Relaxed structures: Hf2Zr2CN3

In Hf2Zr2CN3, every Zr atom was replaced by Ti, Nb or Mo. Each began in the structure of Hf2Zr2CN3, and the atoms and the lattice relaxed within its symmetry.

Hf2Ti2CN3 (R-3m), relaxed in r2SCAN (VASP):
{"group": "R-3m", "cell": {"a": 3.139, "c": 30.347}, "sites": [["C", "3a", 0, 0, 0], ["Hf", "6c", 0, 0, 0.3772], ["N", "3b", 0, 0, 0.5], ["N", "6c", 0, 0, 0.2456], ["Ti", "6c", 0, 0, 0.1289]]}

Hf2Ti2CN3 (R-3m), relaxed in PBEsol (VASP):
{"group": "R-3m", "cell": {"a": 3.119, "c": 30.14}, "sites": [["C", "3a", 0, 0, 0], ["Hf", "6c", 0, 0, 0.3775], ["N", "3b", 0, 0, 0.5], ["N", "6c", 0, 0, 0.2452], ["Ti", "6c", 0, 0, 0.1289]]}

Hf2Nb2CN3 (R-3m), unstable to distortion according to a learned potential, relaxed in PBEsol (VASP):
{"group": "R-3m", "cell": {"a": 3.173, "c": 30.606}, "sites": [["C", "3a", 0, 0, 0], ["Hf", "6c", 0, 0, 0.376], ["N", "3b", 0, 0, 0.5], ["N", "6c", 0, 0, 0.247], ["Nb", "6c", 0, 0, 0.1281]]}

Hf2Mo2CN3 (R-3m), unstable to distortion according to a learned potential, relaxed in PBEsol (VASP):
{"group": "R-3m", "cell": {"a": 3.149, "c": 30.128}, "sites": [["C", "3a", 0, 0, 0], ["Hf", "6c", 0, 0, 0.3777], ["Mo", "6c", 0, 0, 0.1258], ["N", "3b", 0, 0, 0.5], ["N", "6c", 0, 0, 0.2461]]}

Hf2Ti2CN3 (R-3m), held on the lattice of Hf2Zr2CN3, relaxed in r2SCAN (VASP):
{"group": "R-3m", "cell": {"a": 3.24, "c": 31.739}, "sites": [["C", "3a", 0, 0, 0], ["Hf", "6c", 0, 0, 0.3767], ["N", "3b", 0, 0, 0.5], ["N", "6c", 0, 0, 0.2469], ["Ti", "6c", 0, 0, 0.1292]]}

Hf2Ti2CN3 (R-3m), held on the lattice of Hf2Zr2CN3, relaxed in PBEsol (VASP):
{"group": "R-3m", "cell": {"a": 3.221, "c": 31.528}, "sites": [["C", "3a", 0, 0, 0], ["Hf", "6c", 0, 0, 0.3769], ["N", "3b", 0, 0, 0.5], ["N", "6c", 0, 0, 0.2464], ["Ti", "6c", 0, 0, 0.1291]]}
